FeCoPt2Ni4 (P-4m2)

FeCoPt2Ni4 was built from FePtNi2 (I-4m2) by making a 2 + 2 superlattice of Fe and Mn (001) planes, then replacing Mn by Co.

Method
We optimised the atoms and lattice with plane-wave r2SCAN in VASP, keeping the symmetry. For comparison we relaxed it with PBEsol (VASP) and the machine-learned potential PET-OMat-S.

Computing times, on virtual CPUs of a shared AMD EPYC server
Method | k-points | One run
r2SCAN (VASP) | 9×9×2 | not given
PBEsol (VASP) | 9×9×2 | not given
PET-OMat-S | n/a | under 1 s on 1 CPU
PBEsol+DMFT (w2dynamics) | 10×10×2 | 49 min on 16 CPUs
One run is the wall time to compute the 16-atom cell from scratch, at fixed geometry with those k-points, plus any analysis of its bands, orbitals and charges, which differs between methods. DMFT's k-points and times are for primitive cells, which can have fewer atoms, and one run covers its bands and all the iterations of its loop.

r2SCAN tends to overstate a metal's moments. The spins were started parallel, and another order may lie lower.

Structure
data_FeCoPt2Ni4
_symmetry_space_group_name_H-M 'P-4m2'
_symmetry_Int_Tables_number 115
_cell_length_a 3.677
_cell_length_b 3.677
_cell_length_c 14.355
_cell_angle_alpha 90
_cell_angle_beta 90
_cell_angle_gamma 90
loop_
_atom_site_label
_atom_site_fract_x
_atom_site_fract_y
_atom_site_fract_z
Co1 0 0.5 0.1243
Fe1 0.5 0 0.3743
Ni1 0.5 0 0.1229
Ni2 0 0.5 0.3728
Ni3 0 0 0
Ni4 0 0 0.5
Ni5 0.5 0.5 0.2479
Pt1 0.5 0.5 0
Pt2 0.5 0.5 0.5
Pt3 0 0 0.2478

Properties
Formation energy (eV/atom): r2SCAN gives −0.158, PBEsol gives −0.105, PET-OMat-S gives −0.122
Spin moment per atom (μB): r2SCAN gives 1.10, PBEsol gives 0.98
Volume per atom (Å³): r2SCAN gives 12.13, PBEsol gives 11.79, PET-OMat-S gives 12.19
Bulk modulus (GPa): PET-OMat-S gives 114

It has no band gap in r2SCAN, and the states at the Fermi level are mainly Ni d. Dynamical mean-field theory (PBEsol+DMFT in w2dynamics; U = 7.3 eV and J = 0.88 eV on Co d; U = 6.6 eV and J = 0.82 eV on Fe d; U = 8.5 eV and J = 0.93 eV on Ni d) describes the paramagnet at 600 K. Such results depend on U and J. The paramagnet is a metal whose carriers scatter off the localised d electrons of Fe, so no mass enhancement is given. It has unscreened d moments of up to 2.6 μB.

Stability
At 0 K, PET-OMat-S finds no imaginary vibration in a supercell of 64 atoms.